Trigonal In5AlN4Sb2 from first principles

This crystal was derived from In5AlN4P2 (P3m1; itself made from InN by substitution) by replacing P by Sb.

How was it computed?
The geometry is from r2SCAN (VASP, 520 eV cutoff) under symmetry constraints. Single-point runs followed with the hybrid HSE06 (VASP).

Computing times, on virtual CPUs of a shared Intel Xeon server
Method | k-points | One run
r2SCAN (VASP) | 10×10×2 | not given
r2SCAN (GPAW) | 10×10×2 | 24 min on 8 CPUs
OFR2 (VASP) | 10×10×2 | not given
HSE06 (VASP) | 10×10×2 | not given
One run is the wall time to compute the 12-atom cell from scratch, at fixed geometry with those k-points, plus any analysis of its bands, orbitals and charges, which differs between methods. HSE06 (VASP) takes its exact exchange from every second k-point along each axis.

An atom moved by 1.1 Å as the cell relaxed, so its bonds may not be those that it was built with. The cell's proportions changed by 40% as it relaxed. A machine-learned potential finds that this structure, once disturbed, distorts and gains at least 30 meV per atom. HSE06 tends to make a metal's bands too wide and its moments too large, so a GGA is often nearer to measurement. The density of states is a broadened average over interpolated bands, and can be 20% or more from the value at the Fermi level itself.

What does the calculation predict?
Property | r2SCAN | HSE06
Formation energy (eV/atom) | −0.163 | n/a
Volume per atom (Å³) | 19.95 | n/a
Density of states within 0.4 eV of E_F (states/eV per atom) | 0.22 | 0.17

It has no band gap in r2SCAN. It has none in HSE06 either. SCAN in the program VASP has no result, as it failed a test of convergence.

What is known of its stability?
At 0 K, the machine-learned potential PET-OMAD-S finds a vibration that is very soft or unstable.

Where are the atoms?
data_In5AlN4Sb2
_symmetry_space_group_name_H-M 'P3m1'
_symmetry_Int_Tables_number 156
_cell_length_a 3.353
_cell_length_b 3.353
_cell_length_c 24.596
_cell_angle_alpha 90
_cell_angle_beta 90
_cell_angle_gamma 120
loop_
_atom_site_label
_atom_site_fract_x
_atom_site_fract_y
_atom_site_fract_z
N1 0.6667 0.3333 0.2366
N2 0.3333 0.6667 0.1156
N3 0.6667 0.3333 0.628
N4 0.6667 0.3333 0.0184
Al1 0.3333 0.6667 0.04
Sb1 0.3333 0.6667 0.3888
Sb2 0.3333 0.6667 0.7799
In1 0.6667 0.3333 0.1496
In2 0.6667 0.3333 0.5398
In3 0.3333 0.6667 0.2721
In4 0.6667 0.3333 0.9279
In5 0.3333 0.6667 0.6632